Crystal record: In3Al2N3P2 (Cm)

The starting structure is that of InN (F-43m), with 2/5 of the In replaced by Al and 2/5 of the N replaced by P in one ordered arrangement.

The geometry is from r2SCAN (our DFT code, 500 eV cutoff) under symmetry constraints. Single-point runs followed with the hybrid HSE06 (VASP). Values from PBEsol (our DFT code) follow a separate relaxation.

Computing times, on virtual CPUs of a shared AMD EPYC server
Method | k-points | One run
r2SCAN (our DFT code) | 7×5×7 | 1.7 min on 1 CPU
r2SCAN (VASP) | 7×5×7 | not given
PBEsol (our DFT code) | 7×5×7 | 92 s on 1 CPU
OFR2 (VASP) | 7×5×7 | not given
r2SCAN+rVV10 (our DFT code) | 7×5×7 | 71 s on 1 CPU
HSEsol (our DFT code) | 4×3×4 | 85 s on 1 CPU
HSE06 (VASP) | 4×3×4 | not given
One run is the wall time to compute the 10-atom cell from scratch, at fixed geometry with those k-points, plus any analysis of its bands, orbitals and charges, which differs between methods.

The formation energy's elemental references include orthorhombic P. The hardness isn't simulated, but is estimated as 0.151 times the shear modulus, by Teter's empirical rule. In tests on known covalent crystals, that was typically within 20% of the measured hardness, and at times 50% off. It leaves out the hardening of real samples by alloying, dopants and other defects.

Band gap (eV): r2SCAN gives 0.05, HSE06 gives 0.48, PBEsol gives 0.00
Formation energy (eV/atom): r2SCAN gives −0.450, PBEsol gives −0.332
Volume per atom (Å³): r2SCAN gives 16.70, PBEsol gives 16.58
Bulk modulus (GPa): PBEsol gives 111
Vickers hardness estimate (GPa): PBEsol gives 7.6
Shear modulus (GPa): PBEsol gives 50

The r2SCAN gap is so narrow that the bands may be crossed or inverted.

At 0 K, PBEsol finds no imaginary vibration at the zone centre.

The crystal is monoclinic (Cm). Its primitive cell in POSCAR format:
In3Al2N3P2
1.0
0 3.6104 0
-1.3096 0 4.9642
9.2871 -1.8052 0.1253
N Al P In
3 2 2 3
Direct
0.5005 0.2921 0.001
0.6889 0.4497 0.3778
0.9062 0.6243 0.8124
0.5962 0.5401 0.1924
0.4195 0.4594 0.8391
0.093 0.8169 0.1859
0.3162 0.082 0.6323
0.9852 0.0305 0.9704
0.1968 0.2169 0.3937
0.7974 0.7381 0.5949